Relaxed structures: IrCoGe4

In IrCoGe4, a fraction x of the Co atoms was replaced by Ni. Every composition used one cell of 12 atoms with 2 of these sites, and the atoms and the lattice relaxed.

IrCoGe4 (P4/mmm), relaxed in vdW-DF3-opt2 (Quantum ESPRESSO):
{"group": "P4/mmm", "cell": {"a": 4.056, "c": 5.892}, "sites": [["Co", "1a", 0, 0, 0], ["Ge", "4i", 0, 0.5, 0.2325], ["Ir", "1d", 0.5, 0.5, 0.5]]}

IrCoGe4 (P4/mmm), relaxed in HSE12s (our DFT code):
{"group": "P4/mmm", "cell": {"a": 4.0, "c": 5.86}, "sites": [["Co", "1a", 0, 0, 0], ["Ge", "4i", 0, 0.5, 0.2315], ["Ir", "1d", 0.5, 0.5, 0.5]]}

Ir2CoNiGe8 (I4/mmm), relaxed in PBEsol (our DFT code):
{"group": "I4/mmm", "cell": {"a": 5.731, "c": 11.672}, "sites": [["Co", "2b", 0, 0, 0.5], ["Ge", "16m", 0.2476, 0.2476, 0.382], ["Ir", "4d", 0, 0.5, 0.25], ["Ni", "2a", 0, 0, 0]]}

Ir2CoNiGe8 (I4/mmm), relaxed in vdW-DF3-opt2 (Quantum ESPRESSO):
{"group": "I4/mmm", "cell": {"a": 5.764, "c": 11.767}, "sites": [["Co", "2b", 0, 0, 0.5], ["Ge", "16m", 0.2475, 0.2475, 0.3821], ["Ir", "4d", 0, 0.5, 0.25], ["Ni", "2a", 0, 0, 0]]}

Ir2CoNiGe8 (I4/mmm), relaxed in HSE06 (our DFT code):
{"group": "I4/mmm", "cell": {"a": 5.737, "c": 11.618}, "sites": [["Co", "2b", 0, 0, 0.5], ["Ge", "16m", 0.2472, 0.2472, 0.3822], ["Ir", "4d", 0, 0.5, 0.25], ["Ni", "2a", 0, 0, 0]]}

Ir2CoNiGe8 (I4/mmm), relaxed in HSE12s (our DFT code):
{"group": "I4/mmm", "cell": {"a": 5.74, "c": 11.505}, "sites": [["Co", "2b", 0, 0, 0.5], ["Ge", "16m", 0.2472, 0.2472, 0.3822], ["Ir", "4d", 0, 0.5, 0.25], ["Ni", "2a", 0, 0, 0]]}

IrNiGe4 (P4/mmm), relaxed in PBEsol (our DFT code):
{"group": "P4/mmm", "cell": {"a": 4.106, "c": 5.733}, "sites": [["Ge", "4i", 0, 0.5, 0.2391], ["Ir", "1d", 0.5, 0.5, 0.5], ["Ni", "1a", 0, 0, 0]]}

IrNiGe4 (P4/mmm), relaxed in HSE06 (our DFT code):
{"group": "P4/mmm", "cell": {"a": 4.122, "c": 5.683}, "sites": [["Ge", "4i", 0, 0.5, 0.2392], ["Ir", "1d", 0.5, 0.5, 0.5], ["Ni", "1a", 0, 0, 0]]}
